Relaxed structures: YTaO4

In YTaO4, a fraction x of the Y atoms was replaced by Sc. Every composition used one cell of 12 atoms with 2 of these sites, and the atoms and the lattice relaxed.

YScTa2O8 (P2), relaxed in HSE06 (VASP):
{"group": "P2", "cell": {"a": 4.951, "b": 5.704, "c": 5.194, "beta": 92.99}, "sites": [["O", "2e", 0.2386, 0.88, 0.8416], ["O", "2e", 0.2408, 0.1087, 0.3624], ["O", "2e", 0.2739, 0.6011, 0.3005], ["O", "2e", 0.299, 0.4038, 0.8019], ["Sc", "1b", 0, 0.8138, 0.5], ["Ta", "1c", 0.5, 0.6795, 0], ["Ta", "1d", 0.5, 0.3229, 0.5], ["Y", "1a", 0, 0.1967, 0]]}
